Relaxed structures: NiSi2

Shear strain was applied to NiSi2 between [001] and [110]. The strain is the decrease of the right angle between them, in hundredths of a radian. Only the atoms relaxed in the strained cells.

NiSi2 (Fm-3m), +1.8% shear strain between [001] and [110], relaxed in PBEsol (VASP):
{"group": "C2/m", "cell": {"a": 6.545, "b": 3.811, "c": 3.811, "beta": 124.58}, "sites": [["Ni", "2a", 0, 0, 0], ["Si", "4i", 0.25, 0.5, 0.2532]]}

NiSi2 (Fm-3m), +3.6% shear strain between [001] and [110], relaxed in PBEsol (VASP):
{"group": "C2/m", "cell": {"a": 6.489, "b": 3.811, "c": 3.812, "beta": 123.88}, "sites": [["Ni", "2a", 0, 0, 0], ["Si", "4i", 0.2499, 0.5, 0.2563]]}

NiSi2 (Fm-3m), +5.4% shear strain between [001] and [110], relaxed in PBEsol (VASP):
{"group": "C2/m", "cell": {"a": 6.433, "b": 3.811, "c": 3.812, "beta": 123.19}, "sites": [["Ni", "2a", 0, 0, 0], ["Si", "4i", 0.2498, 0.5, 0.2593]]}
